Relaxed structures: Zr2AuB2

Films of Zr2AuB2 with (110) faces were cut to different thicknesses. Each has the bulk's composition, and bare surfaces. Indices refer to the conventional cell of the ordered crystal (Cmmm). The in-plane lattice was held at the bulk's, and all atoms relaxed.

The (110) surface of Zr2AuB2 (Cmmm), 6.1 Å film, relaxed in r2SCAN:
10
Lattice="6.8537 0 0 0 3.404 0 0 0 18.2159" pbc="T T F"
Zr 4.467 0 6.501
B 2.951 1.702 7.098
Au 0.599 1.702 7.368
B 4.182 1.702 8.273
Zr 2.529 0 8.938
Zr 5.799 0 9.278
B 4.146 1.702 9.943
Au 0.876 1.702 10.848
B 5.378 1.702 11.118
Zr 3.861 0 11.715

The (110) surface of Zr2AuB2 (Cmmm), 6.1 Å film, relaxed in PBEsol:
10
Lattice="6.7385 0 0 0 3.3857 0 0 0 18.2159" pbc="T T F"
Zr 4.432 0 6.516
B 2.882 1.693 7.104
Au 0.558 1.693 7.363
B 4.119 1.693 8.27
Zr 2.478 0 8.924
Zr 5.71 0 9.291
B 4.07 1.693 9.946
Au 0.892 1.693 10.853
B 5.307 1.693 11.112
Zr 3.756 0 11.7

The (110) surface of Zr2AuB2 (Cmmm), 9.1 Å film, relaxed in r2SCAN:
15
Lattice="6.8537 0 0 0 3.404 0 0 0 21.261" pbc="T T F"
Zr 4.948 0 6.503
B 3.418 1.702 6.918
Au 0.315 1.702 7.684
B 4.385 1.702 8.288
Zr 2.601 0 8.519
Zr 5.746 0 9.548
B 4.009 1.702 9.941
Au 1.106 1.702 10.63
B 5.057 1.702 11.32
Zr 3.319 0 11.713
Zr 6.465 0 12.742
B 4.68 1.702 12.973
Au 1.897 1.702 13.577
B 5.648 1.702 14.343
Zr 4.118 0 14.758

The (110) surface of Zr2AuB2 (Cmmm), 9.1 Å film, relaxed in PBEsol:
15
Lattice="6.7385 0 0 0 3.3857 0 0 0 21.261" pbc="T T F"
Zr 4.817 0 6.514
B 3.271 1.693 6.95
Au 0.295 1.693 7.656
B 4.283 1.693 8.29
Zr 2.525 0 8.566
Zr 5.641 0 9.537
B 3.916 1.693 9.953
Au 1.087 1.693 10.63
B 4.997 1.693 11.308
Zr 3.272 0 11.724
Zr 6.388 0 12.695
B 4.63 1.693 12.971
Au 1.879 1.693 13.605
B 5.642 1.693 14.311
Zr 4.096 0 14.747

The (110) surface of Zr2AuB2 (Cmmm), 12.2 Å film, relaxed in r2SCAN:
20
Lattice="6.8537 0 0 0 3.404 0 0 0 24.306" pbc="T T F"
Zr 4.953 0 6.512
B 3.412 1.702 6.915
Au 0.328 1.702 7.64
B 4.367 1.702 8.291
Zr 2.596 0 8.514
Zr 5.748 0 9.534
B 3.987 1.702 9.949
Au 1.178 1.702 10.657
B 5.051 1.702 11.31
Zr 3.336 0 11.726
Zr 6.467 0 12.58
B 4.752 1.702 12.996
Au 1.771 1.702 13.649
B 5.816 1.702 14.357
Zr 4.055 0 14.772
Zr 0.353 0 15.792
B 5.436 1.702 16.015
Au 2.621 1.702 16.666
B 6.391 1.702 17.391
Zr 4.849 0 17.794

The (110) surface of Zr2AuB2 (Cmmm), 12.2 Å film, relaxed in PBEsol:
20
Lattice="6.7385 0 0 0 3.3857 0 0 0 24.306" pbc="T T F"
Zr 4.818 0 6.525
B 3.261 1.693 6.95
Au 0.302 1.693 7.624
B 4.266 1.693 8.296
Zr 2.516 0 8.563
Zr 5.639 0 9.53
B 3.895 1.693 9.961
Au 1.129 1.693 10.671
B 4.98 1.693 11.308
Zr 3.276 0 11.724
Zr 6.362 0 12.582
B 4.658 1.693 12.998
Au 1.771 1.693 13.635
B 5.743 1.693 14.345
Zr 3.999 0 14.776
Zr 0.384 0 15.743
B 5.372 1.693 16.01
Au 2.598 1.693 16.682
B 6.377 1.693 17.356
Zr 4.82 0 17.781
